Relaxed structures: SrCaZrTiO6

A uniaxial stress strained SrCaZrTiO6 along [001]. Positive strain is tensile. The atoms and the rest of the lattice relaxed, so that the only stress is the imposed one.

SrCaZrTiO6 (P-42c), -1% uniaxial strain along [001], relaxed in LDA:
{"group": "P-42c", "cell": {"a": 5.48, "c": 7.965}, "sites": [["Ca", "2b", 0, 0.5, 0.75], ["O", "2a", 0, 0, 0.25], ["O", "2c", 0.5, 0.5, 0.25], ["O", "8n", 0.1962, 0.3211, 0.5124], ["Sr", "2d", 0, 0.5, 0.25], ["Ti", "2f", 0.5, 0.5, 0], ["Zr", "2e", 0, 0, 0]]}

SrCaZrTiO6 (P-42c), +1% uniaxial strain along [001], relaxed in LDA:
{"group": "P-42c", "cell": {"a": 5.448, "c": 8.126}, "sites": [["Ca", "2b", 0, 0.5, 0.75], ["O", "2a", 0, 0, 0.25], ["O", "2c", 0.5, 0.5, 0.25], ["O", "8n", 0.1945, 0.3232, 0.5132], ["Sr", "2d", 0, 0.5, 0.25], ["Ti", "2f", 0.5, 0.5, 0], ["Zr", "2e", 0, 0, 0]]}

SrCaZrTiO6 (P-42c), +2% uniaxial strain along [001], relaxed in LDA:
{"group": "P-42c", "cell": {"a": 5.432, "c": 8.206}, "sites": [["Ca", "2b", 0, 0.5, 0.75], ["O", "2a", 0, 0, 0.25], ["O", "2c", 0.5, 0.5, 0.25], ["O", "8n", 0.1937, 0.3241, 0.5138], ["Sr", "2d", 0, 0.5, 0.25], ["Ti", "2f", 0.5, 0.5, 0], ["Zr", "2e", 0, 0, 0]]}

SrCaZrTiO6 (P-42c), +2% uniaxial strain along [001], other dimensions held, relaxed in LDA:
{"group": "P-42c", "cell": {"a": 5.464, "c": 8.206}, "sites": [["Ca", "2b", 0, 0.5, 0.75], ["O", "2a", 0, 0, 0.25], ["O", "2c", 0.5, 0.5, 0.25], ["O", "8n", 0.1951, 0.3225, 0.5133], ["Sr", "2d", 0, 0.5, 0.25], ["Ti", "2f", 0.5, 0.5, 0], ["Zr", "2e", 0, 0, 0]]}
